Relaxed structures from a DFT study of interstitial W in BN (F-43m)

They can include metastable forms and reference structures, such as a clean host or a free molecule. Learned potentials proposed many of the starting structures, and made any amorphous part.

A periodic cell (B64N64W, charge +4, net moment 2 μB), relaxed in r2SCAN with forces of up to 0.16 eV/Å left:
129
Lattice="-7.2194 0 7.2194 0 7.2194 7.2194 -7.2194 7.2194 0" pbc="T T T"
B -1.805 1.799 0.007
B -3.593 3.59 0.013
B -5.402 5.408 0.032
B -7.221 7.225 0.027
B -3.596 1.805 1.799
B -1.856 3.548 1.754
B -5.405 3.608 1.815
B -7.207 5.412 1.818
B -3.626 5.401 1.804
B -9.009 7.219 1.806
B -5.413 7.209 1.815
B -7.22 8.995 1.799
N -2.696 2.705 2.707
N -4.506 4.505 2.711
N -6.307 6.311 2.711
N -8.112 8.112 2.706
B -5.397 1.827 3.612
B -7.206 3.613 3.617
B -3.624 3.596 3.609
B -8.997 5.413 3.611
B -5.413 5.409 3.616
B -1.981 5.409 3.618
B -7.207 7.206 3.613
B -3.627 7.221 3.623
B -10.735 7.306 3.627
B -9.01 9.008 3.609
B -5.403 8.991 3.616
B -7.257 10.644 3.632
N -4.501 2.702 4.516
N -6.307 4.507 4.516
N -2.721 4.499 4.524
N -8.108 6.312 4.516
N -4.507 6.313 4.517
N -6.305 8.112 4.516
N -9.869 8.159 4.522
N -8.14 9.878 4.527
B -7.22 1.825 5.43
B -9.011 3.6 5.425
B -5.41 3.608 5.416
B -7.206 5.407 5.412
B -3.625 5.416 5.429
B -8.981 7.221 5.427
B -5.405 7.21 5.417
B -10.809 9.038 5.428
B -7.202 8.987 5.432
B -3.595 9.012 5.435
B -9.03 10.81 5.435
B -10.724 5.444 5.515
B -12.609 7.296 5.489
B -1.858 7.271 5.478
B -5.365 10.729 5.511
B -7.26 12.607 5.596
N -6.313 2.702 6.32
N -8.115 4.503 6.315
N -4.501 4.506 6.32
N -6.304 6.311 6.317
N -2.697 6.315 6.318
N -8.097 8.116 6.328
N -4.5 8.116 6.321
N -9.911 9.921 6.322
N -6.301 9.898 6.344
N -9.865 6.319 6.37
N -11.718 8.152 6.358
N -8.141 11.717 6.364
B -7.22 3.594 7.199
B -9.004 5.402 7.221
B -5.398 5.411 7.197
B -10.81 7.222 7.248
B -7.197 7.22 7.203
B -3.597 7.225 7.22
B -12.627 9.02 7.227
B -9.004 9.017 7.228
B -5.39 9.011 7.234
B -10.81 10.817 7.208
B -9.012 12.633 7.237
B -7.202 10.812 7.257
N -8.117 2.703 8.126
N -9.916 4.503 8.128
N -6.303 4.502 8.105
N -11.722 6.311 8.126
N -8.125 6.315 8.098
N -4.5 6.306 8.122
N -13.532 8.115 8.125
N -9.907 8.112 8.131
N -6.298 8.119 8.123
N -2.699 8.117 8.124
N -11.718 9.887 8.094
N -8.098 9.915 8.127
N -4.499 9.922 8.126
N -9.873 11.72 8.086
N -6.305 11.726 8.13
N -8.112 13.535 8.129
B -7.232 5.421 8.856
B -10.741 12.612 8.941
B -9.023 7.221 9.023
B -5.355 7.277 8.964
B -10.81 8.998 9.024
B -7.197 9.04 9.025
B -12.609 10.759 8.953
B -8.983 10.818 9.024
N -11.511 11.522 9.698
N -9.939 6.317 9.925
N -6.46 6.374 9.859
N -11.723 8.115 9.93
N -8.125 8.142 9.928
N -4.501 8.118 9.936
N -13.523 9.909 9.93
N -9.869 9.876 9.924
N -6.304 9.925 9.931
N -8.108 11.726 9.93
N -9.919 13.525 9.935
N -8.103 4.521 9.951
B -7.312 5.421 10.817
B -7.234 7.383 10.82
B -9.005 9.024 10.841
B -10.73 10.732 10.796
W -12.379 12.558 10.936
N -8.105 6.289 11.719
N -9.917 8.114 11.738
N -6.302 8.134 11.737
N -11.725 9.921 11.725
N -8.115 9.927 11.737
N -9.928 11.738 11.722
N -13.751 11.599 11.858
N -11.493 13.777 11.953
N -8.117 8.115 13.538
N -9.92 9.922 13.539
N -11.726 11.736 13.538
N -13.522 13.528 13.548

A periodic cell (B64N64W, charge +2), relaxed in r2SCAN with forces of up to 0.25 eV/Å left:
129
Lattice="-7.2194 0 7.2194 0 7.2194 7.2194 -7.2194 7.2194 0" pbc="T T T"
B -1.769 1.749 0.036
B -5.418 5.42 0.041
B -3.527 3.525 0.111
B -5.412 3.606 1.813
B -1.816 3.583 1.803
B -7.218 5.412 1.806
B -3.613 5.41 1.813
B -5.42 7.215 1.807
B -7.221 8.994 1.803
N -2.711 2.691 2.707
N -4.513 4.509 2.702
N -6.316 6.313 2.706
N -8.124 8.102 2.708
B -0.084 3.592 3.538
B -3.607 0.055 3.587
B -1.806 1.799 3.606
B -7.21 3.605 3.611
B -3.613 3.604 3.606
B -8.981 5.419 3.607
B -5.415 5.411 3.608
B -1.837 5.423 3.587
B -7.217 7.216 3.604
B -3.614 7.211 3.611
B -5.425 8.991 3.599
N -4.519 2.706 4.503
N -6.319 4.509 4.508
N -2.715 4.515 4.497
N -8.117 6.319 4.51
N -4.515 6.316 4.506
N -9.921 8.135 4.508
N -6.314 8.125 4.507
N -8.129 9.931 4.494
B -5.438 0.054 5.416
B -3.613 1.817 5.41
B -5.417 3.603 5.41
B -1.814 3.616 5.399
B -7.21 5.411 5.41
B -3.614 5.41 5.41
B -9.009 7.242 5.398
B -5.412 7.212 5.409
B -1.804 7.203 5.417
B -7.227 9.03 5.389
B -8.912 3.525 5.496
B -3.536 8.919 5.486
B -5.241 10.567 5.694
B -10.482 5.232 5.758
N -6.315 2.691 6.311
N -8.093 4.492 6.338
N -4.524 4.514 6.306
N -6.33 6.328 6.297
N -2.708 6.306 6.313
N -11.733 8.135 6.321
N -8.127 8.145 6.296
N -4.499 8.093 6.334
N -9.935 9.941 6.305
N -6.33 9.906 6.341
N -8.12 11.738 6.287
N -9.874 6.352 6.366
B -5.419 1.799 7.218
B -7.221 3.583 7.208
B -3.624 3.616 7.209
B -5.436 5.423 7.186
B -1.811 5.411 7.213
B -10.845 7.242 7.234
B -7.232 7.244 7.185
B -3.606 7.203 7.219
B -9.039 9.049 7.204
B -5.403 8.994 7.247
B -7.231 10.854 7.214
B -7.212 14.413 7.218
B -8.986 5.403 7.257
N -8.113 2.678 8.128
N -9.903 4.492 8.147
N -6.381 4.509 8.053
N -11.731 6.319 8.123
N -8.16 6.348 8.081
N -4.537 6.353 8.077
N -13.533 8.102 8.117
N -9.945 8.145 8.113
N -2.7 8.09 8.136
N -6.338 8.158 8.085
N -11.747 9.931 8.111
N -4.496 9.894 8.149
N -8.136 9.953 8.105
N -9.954 11.737 8.121
N -6.314 11.729 8.12
N -8.121 13.518 8.121
B -5.487 3.593 8.94
B -7.331 5.427 8.912
B -3.67 5.45 8.97
B -9.058 7.244 9.011
B -5.439 7.283 8.956
B -10.853 9.029 9.015
B -3.603 9.001 9.038
B -7.237 9.057 9.006
B -9.027 10.853 9.011
B -9.026 14.412 9.032
N -12.005 11.9 9.682
N -6.48 6.495 9.763
N -8.188 4.509 9.86
N -9.943 6.328 9.911
N -11.733 8.125 9.927
N -4.53 8.135 9.9
N -8.156 8.158 9.903
N -13.542 9.917 9.918
N -9.898 9.905 9.912
N -6.325 9.934 9.916
N -8.121 11.729 9.927
N -9.957 13.505 9.944
B -5.919 5.401 10.325
B -7.287 7.283 10.804
B -8.996 8.993 10.838
B -5.425 9.035 10.818
B -10.55 10.57 10.997
N -13.779 11.899 11.455
W -11.819 11.901 11.64
N -8.164 6.354 11.705
N -9.907 8.093 11.741
N -6.342 8.136 11.711
N -8.091 9.894 11.743
N -11.777 13.771 11.688
N -11.636 9.791 11.822
N -9.749 11.661 11.839
B -7.273 5.45 12.573
B -7.205 9.002 12.64
N -8.105 8.09 13.541
N -13.517 13.505 13.504
N -9.873 9.866 13.586
N -11.619 11.659 13.709

A periodic cell (B64N64W), relaxed in r2SCAN with forces of up to 0.11 eV/Å left:
129
Lattice="-7.2194 0 7.2194 0 7.2194 7.2194 -7.2194 7.2194 0" pbc="T T T"
B -1.776 1.784 0.022
B -3.566 3.571 0.076
B -3.606 1.819 1.792
B -5.413 3.612 1.803
B -1.79 3.606 1.819
B -7.214 5.418 1.807
B -9.007 7.219 1.806
N -2.707 2.707 2.703
N -4.51 4.513 2.704
N -6.312 6.316 2.708
N -8.111 8.122 2.708
B -3.596 0.062 3.565
B -1.824 1.791 3.606
B -7.21 3.608 3.612
B -3.609 3.608 3.607
B -0.092 3.583 3.592
B -8.997 5.411 3.615
B -5.411 5.416 3.61
B -1.809 5.416 3.61
B -7.215 7.218 3.607
B -3.596 7.209 3.612
N -4.514 2.71 4.505
N -6.313 4.513 4.511
N -2.713 4.513 4.511
N -8.115 6.319 4.513
N -4.51 6.319 4.511
N -9.929 8.126 4.503
N -6.319 8.12 4.512
N -8.18 9.884 4.505
B -7.204 1.799 5.418
B -3.617 1.802 5.408
B -5.411 3.61 5.416
B -1.835 3.602 5.423
B -7.21 5.414 5.418
B -3.609 5.419 5.417
B -0.089 5.429 5.441
B -9.021 7.229 5.403
B -5.414 7.223 5.414
B -1.79 7.206 5.421
B -7.279 8.98 5.405
B -8.938 3.552 5.475
B -3.569 8.951 5.457
B -5.931 10.762 5.471
B -10.57 5.296 5.763
N -6.305 2.705 6.319
N -8.085 4.503 6.343
N -4.515 4.52 6.314
N -6.323 6.328 6.307
N -2.707 6.32 6.317
N -11.732 8.117 6.302
N -8.143 8.115 6.31
N -4.511 8.116 6.326
N -9.945 9.926 6.319
N -9.859 6.374 6.362
N -6.416 9.851 6.392
N -8.179 11.738 6.358
B -7.204 3.608 7.227
B -3.617 3.618 7.225
B -5.419 5.435 7.204
B -1.823 5.419 7.235
B -14.418 7.212 7.217
B -10.833 7.238 7.23
B -7.229 7.228 7.207
B -3.606 7.234 7.208
B -12.628 9.026 7.22
B -9.042 9.03 7.217
B -5.411 9.023 7.223
B -12.595 5.432 7.262
B -8.98 5.411 7.262
B -7.277 10.841 7.265
N -8.1 2.701 8.134
N -6.346 4.529 8.09
N -11.723 6.341 8.147
N -8.129 6.33 8.114
N -4.51 6.372 8.065
N -13.522 8.12 8.123
N -9.935 8.131 8.116
N -6.332 8.149 8.095
N -2.693 8.119 8.124
N -11.733 9.942 8.127
N -8.143 9.935 8.13
N -4.511 9.918 8.126
N -9.929 11.742 8.117
N -6.317 11.731 8.122
N -8.111 13.535 8.121
N -9.881 4.502 8.167
B -5.438 3.674 8.996
B -10.815 5.415 9.037
B -7.255 5.427 8.996
B -3.598 5.46 8.966
B -12.622 7.219 9.026
B -9.034 7.227 9.02
B -5.427 7.291 8.956
B -14.419 9.027 9.032
B -10.834 9.018 9.01
B -7.229 9.039 9.018
B -9.022 10.843 9.018
N -11.853 11.956 9.696
N -6.445 6.417 9.829
N -8.138 4.515 9.914
N -9.921 6.318 9.926
N -11.723 8.098 9.904
N -8.13 8.132 9.914
N -4.51 8.179 9.871
N -13.519 9.948 9.943
N -9.862 9.885 9.873
N -6.322 9.937 9.916
N -8.115 11.731 9.925
N -9.913 13.54 9.923
B -5.341 5.801 10.447
B -7.255 7.251 10.819
B -12.596 8.983 10.813
B -8.981 8.985 10.834
B -5.418 9.042 10.811
B -10.575 10.49 10.953
N -11.849 13.77 11.506
N -8.136 6.328 11.729
N -9.882 8.078 11.742
N -6.346 8.153 11.716
N -11.56 9.679 11.665
N -8.085 9.901 11.742
W -11.828 11.732 11.737
N -13.869 11.623 11.832
N -9.749 11.652 11.81
B -5.435 7.25 12.571
N -8.1 8.109 13.542
N -13.516 13.518 13.513
N -9.891 9.892 13.57
N -11.554 11.801 13.786

A periodic cell (B64N64W, charge -2), relaxed in r2SCAN with forces of up to 0.18 eV/Å left:
129
Lattice="-7.2194 0 7.2194 0 7.2194 7.2194 -7.2194 7.2194 0" pbc="T T T"
B -3.532 3.584 0.07
B -3.609 1.827 1.787
B -5.417 3.626 1.796
B -7.205 5.41 1.807
B -9.003 7.218 1.802
N -2.705 2.709 2.702
N -4.509 4.518 2.701
N -6.308 6.308 2.701
N -8.11 8.119 2.701
B -3.591 0.058 3.574
B -1.815 1.797 3.608
B -7.219 3.614 3.612
B -3.612 3.617 3.598
B -0.066 3.579 3.604
B -5.411 5.415 3.598
B -7.206 7.214 3.603
B -5.422 8.946 3.6
B -8.995 5.437 3.656
N -4.514 2.712 4.506
N -6.312 4.515 4.514
N -2.718 4.514 4.505
N -8.09 6.347 4.518
N -4.51 6.318 4.511
N -9.921 8.135 4.506
N -6.333 8.098 4.506
N -8.171 9.889 4.506
B -7.208 1.801 5.416
B -5.412 3.61 5.415
B -1.837 3.606 5.423
B -7.204 5.424 5.425
B -3.61 5.42 5.414
B -0.091 5.434 5.398
B -5.414 7.224 5.412
B -1.795 7.21 5.416
B -9.002 7.254 5.425
B -10.837 9.017 5.416
B -7.248 8.995 5.412
B -3.584 8.952 5.443
B -8.947 3.592 5.464
B -10.478 5.339 5.758
B -6.028 11.079 5.751
N -6.305 2.706 6.317
N -4.514 4.519 6.317
N -6.314 6.331 6.316
N -2.714 6.325 6.318
N -11.732 8.115 6.305
N -8.129 8.13 6.319
N -4.511 8.115 6.327
N -9.947 9.924 6.32
N -8.214 11.741 6.344
N -8.063 4.51 6.359
N -9.834 6.433 6.39
N -6.423 9.826 6.363
B -5.653 12.241 6.861
B -8.992 1.788 7.226
B -7.2 3.61 7.23
B -3.615 3.612 7.228
B -5.416 5.436 7.212
B -1.826 5.414 7.229
B -14.4 7.195 7.205
B -7.223 7.24 7.216
B -3.61 7.239 7.208
B -12.628 9.009 7.215
B -9.036 9.035 7.232
B -5.423 9.043 7.203
B -7.26 10.829 7.248
B -8.973 5.427 7.274
B -10.837 7.221 7.267
N -8.096 2.698 8.129
N -6.34 4.527 8.097
N -8.113 6.338 8.129
N -4.51 6.373 8.075
N -13.516 8.107 8.112
N -9.916 8.146 8.123
N -2.694 8.123 8.119
N -6.327 8.154 8.104
N -11.732 9.933 8.124
N -8.16 9.934 8.141
N -4.507 9.931 8.115
N -9.933 11.74 8.126
N -8.11 13.529 8.117
N -9.853 4.505 8.18
N -11.642 6.385 8.187
N -6.353 11.698 8.157
B -9 3.613 9.043
B -5.439 3.661 8.997
B -10.827 5.449 9.008
B -7.247 5.428 9.012
B -3.597 5.459 8.977
B -12.582 7.179 8.992
B -9.029 7.234 9.03
B -5.428 7.288 8.97
B -14.413 9.014 9.021
B -10.835 8.986 9
B -7.232 9.048 9.021
B -9.029 10.842 9.034
N -11.851 11.943 9.692
N -6.424 6.409 9.849
N -8.129 4.513 9.919
N -9.906 6.322 9.939
N -11.734 8.092 9.908
N -8.122 8.137 9.924
N -4.509 8.178 9.878
N -13.527 9.929 9.931
N -9.868 9.858 9.881
N -6.321 9.939 9.922
N -8.131 11.733 9.944
N -9.909 13.55 9.924
B -5.337 5.754 10.496
B -9.029 5.424 10.824
B -10.816 7.21 10.824
B -7.253 7.25 10.823
B -8.986 8.988 10.844
B -5.421 9.043 10.814
B -10.786 10.354 10.81
N -11.815 13.74 11.535
N -8.158 6.34 11.715
N -9.885 8.084 11.746
N -6.34 8.152 11.715
N -11.644 9.619 11.664
N -8.099 9.914 11.738
W -11.762 11.674 11.745
N -13.844 11.651 11.785
N -9.695 11.826 11.925
B -5.431 7.231 12.588
N -8.1 8.108 13.537
N -13.553 13.531 13.47
N -9.881 9.894 13.554
N -11.42 11.822 13.768

A periodic cell (B64N64W, charge +6), relaxed in r2SCAN with forces of up to 0.21 eV/Å left:
129
Lattice="-7.2194 0 7.2194 0 7.2194 7.2194 -7.2194 7.2194 0" pbc="T T T"
B -1.794 1.791 0.017
B -3.559 3.562 0.046
B -5.43 5.433 0.044
B -7.231 7.236 0.032
B -3.588 1.811 1.799
B -5.407 3.616 1.817
B -1.857 3.552 1.756
B -7.207 5.422 1.815
B -3.635 5.407 1.803
B -9 7.229 1.797
B -5.421 7.213 1.811
B -7.23 8.993 1.79
N -2.699 2.708 2.704
N -4.509 4.51 2.706
N -6.31 6.316 2.707
N -8.114 8.118 2.703
B -3.511 0.105 3.581
B -5.394 1.842 3.611
B -7.201 3.621 3.612
B -3.627 3.601 3.607
B -8.978 5.439 3.585
B -5.415 5.413 3.611
B -1.996 5.414 3.615
B -7.208 7.21 3.604
B -3.635 7.222 3.618
B -9.02 9.007 3.604
B -5.429 8.98 3.592
B -7.309 10.64 3.591
N -4.501 2.708 4.513
N -6.308 4.511 4.511
N -2.722 4.503 4.52
N -8.111 6.316 4.51
N -4.509 6.317 4.513
N -6.306 8.118 4.511
N -9.883 8.15 4.517
N -8.147 9.88 4.523
B -7.22 1.835 5.439
B -8.983 3.579 5.447
B -5.409 3.614 5.41
B -7.201 5.412 5.403
B -3.627 5.419 5.424
B -8.978 7.233 5.414
B -5.407 7.208 5.409
B -10.813 9.044 5.423
B -7.212 8.983 5.421
B -9.041 10.812 5.433
B -5.426 0.107 5.499
B -10.675 5.421 5.55
B -1.858 7.27 5.476
B -3.559 8.979 5.465
B -5.276 10.613 5.63
B -7.31 12.651 5.602
N -6.314 2.706 6.317
N -8.118 4.507 6.312
N -4.501 4.509 6.315
N -6.303 6.313 6.312
N -2.699 6.319 6.316
N -8.096 8.114 6.327
N -4.499 8.12 6.319
N -9.913 9.921 6.321
N -6.307 9.899 6.343
N -9.877 6.331 6.355
N -11.719 8.149 6.351
N -8.147 11.72 6.363
B -7.22 3.587 7.19
B -8.993 5.4 7.229
B -5.394 5.414 7.183
B -7.191 7.214 7.207
B -3.589 7.226 7.216
B -12.633 9.022 7.222
B -9.004 9.018 7.226
B -10.812 10.821 7.201
B -9.02 12.639 7.238
B -10.82 7.233 7.251
B -5.386 8.988 7.257
B -7.213 10.824 7.261
N -8.119 2.707 8.121
N -9.921 4.507 8.119
N -6.302 4.492 8.089
N -11.728 6.315 8.119
N -8.097 6.308 8.122
N -4.496 6.314 8.115
N -13.536 8.12 8.121
N -9.904 8.11 8.132
N -6.293 8.098 8.144
N -2.698 8.122 8.121
N -11.718 9.891 8.094
N -8.097 9.915 8.127
N -4.499 9.925 8.122
N -9.884 11.725 8.093
N -6.307 11.732 8.123
N -8.114 13.539 8.124
B -5.425 3.525 8.919
B -7.213 5.37 8.86
B -3.512 5.441 8.921
B -9.015 7.214 9.029
B -5.324 7.267 8.976
B -10.82 8.992 9.01
B -7.191 9.037 9.03
B -8.979 10.831 9.01
N -11.592 11.606 9.661
N -8.117 4.518 9.929
N -9.945 6.321 9.921
N -11.728 8.123 9.927
N -8.098 8.119 9.934
N -4.496 8.128 9.927
N -13.532 9.918 9.923
N -9.878 9.887 9.909
N -6.303 9.93 9.929
N -8.111 11.732 9.926
N -9.916 13.538 9.923
N -6.308 6.237 10.002
B -7.313 5.444 10.792
B -8.993 9.015 10.846
B -10.673 10.692 10.823
B -7.218 7.382 10.877
W -12.232 12.283 11.184
N -8.119 6.313 11.723
N -9.921 8.123 11.734
N -6.304 8.153 11.749
N -11.74 9.948 11.714
N -8.118 9.93 11.734
N -9.933 11.746 11.713
N -13.861 11.683 11.779
N -11.586 13.805 11.858
N -8.12 8.122 13.536
N -9.915 9.92 13.542
N -11.742 11.748 13.513
N -13.533 13.538 13.541

A periodic cell (B64N64W, charge -1, net moment 1 μB), relaxed in r2SCAN with forces of up to 0.18 eV/Å left:
129
Lattice="-7.2194 0 7.2194 0 7.2194 7.2194 -7.2194 7.2194 0" pbc="T T T"
B -0.017 1.806 1.798
B -1.829 3.608 1.817
B -7.188 5.429 1.77
N -6.159 6.279 2.453
N -8.234 8.195 2.585
N -2.74 2.725 2.712
N -4.457 4.474 2.657
B -5.165 5.566 3.258
B -5.432 1.825 3.609
B -1.831 1.826 3.625
B -3.617 3.612 3.611
B -7.256 3.6 3.668
B -7.83 7.482 3.741
N -8.475 6.407 4.419
N -4.34 6.411 4.42
N -4.531 2.722 4.513
N -2.712 4.525 4.502
W -6.431 6.34 4.488
N -10.016 8.17 4.519
N -8.127 9.96 4.504
N -6.109 8.384 4.566
N -6.461 4.299 4.731
B -5.152 7.567 5.283
B -5.425 0.014 5.413
B -3.645 1.831 5.41
B -5.422 3.571 5.449
B -1.805 3.627 5.407
B -3.596 5.433 5.401
B -9.122 7.249 5.424
B -7.203 9.05 5.395
B -7.17 5.059 5.786
N -4.512 4.525 6.31
N -9.965 6.325 6.332
N -2.71 6.332 6.309
N -11.746 8.137 6.313
N -8.118 8.11 6.305
N -9.926 9.941 6.305
N -6.319 9.959 6.328
N -8.125 11.747 6.308
N -6.329 2.667 6.362
N -8.265 4.428 6.411
N -4.452 8.177 6.368
N -6.453 6.107 6.538
B -7.229 0.011 7.219
B -5.424 1.807 7.226
B -3.603 3.625 7.21
B -12.631 5.427 7.207
B -9.077 5.415 7.247
B -1.805 5.425 7.213
B -10.83 7.236 7.203
B -7.256 7.17 7.243
B -3.616 7.224 7.226
B -9.011 9.032 7.206
B -5.43 9.044 7.226
B -1.828 9.023 7.225
B -7.214 10.84 7.211
B -3.632 10.835 7.223
B -7.248 3.556 7.283
B -5.418 5.386 7.27
N -8.149 2.695 8.139
N -9.947 4.512 8.125
N -11.699 6.342 8.07
N -8.164 6.314 8.148
N -4.526 6.322 8.117
N -13.543 8.146 8.101
N -9.916 8.142 8.101
N -6.328 8.12 8.109
N -2.74 8.126 8.105
N -11.728 9.945 8.108
N -8.117 9.943 8.112
N -4.532 9.932 8.121
N -9.926 11.748 8.112
N -6.319 11.724 8.092
N -8.131 13.547 8.107
N -6.327 4.471 8.17
B -12.611 7.272 8.945
B -5.423 3.608 9.031
B -10.802 5.429 8.979
B -7.237 5.407 9.035
B -3.636 5.428 9.005
B -9.02 7.235 9.012
B -5.431 7.228 9.014
B -1.851 7.228 8.978
B -7.223 9.039 9.018
B -3.633 9.035 9.025
B -10.809 9.06 8.995
B -5.427 10.83 9.012
B -9.01 10.854 9.02
N -8.139 4.514 9.928
N -9.899 6.34 9.891
N -6.331 6.324 9.92
N -8.119 8.138 9.916
N -4.542 8.137 9.917
N -11.699 8.175 9.878
N -13.545 9.943 9.91
N -6.329 9.948 9.934
N -9.913 9.956 9.911
N -11.743 11.744 9.917
N -8.114 11.763 9.938
N -9.993 13.545 9.877
B -7.23 3.62 10.826
B -9.027 5.427 10.819
B -5.424 5.423 10.824
B -7.226 7.233 10.823
B -3.65 7.241 10.82
B -10.754 7.293 10.761
B -9.02 9.046 10.82
B -12.589 9.114 10.779
B -10.824 10.862 10.82
B -9.116 12.636 10.797
N -8.129 6.33 11.723
N -6.331 8.134 11.73
N -9.9 8.164 11.713
N -8.164 9.909 11.74
N -11.691 9.992 11.711
N -13.543 11.743 11.724
N -9.957 11.733 11.725
N -11.75 13.547 11.725
B -7.225 5.426 12.629
B -9.027 7.236 12.627
B -7.237 9.022 12.648
B -10.8 9.079 12.624
B -12.631 10.85 12.629
B -9.075 10.816 12.64
B -10.845 12.644 12.632
N -8.139 8.126 13.539
N -9.947 9.933 13.541
N -11.739 11.742 13.531
N -13.544 13.548 13.53
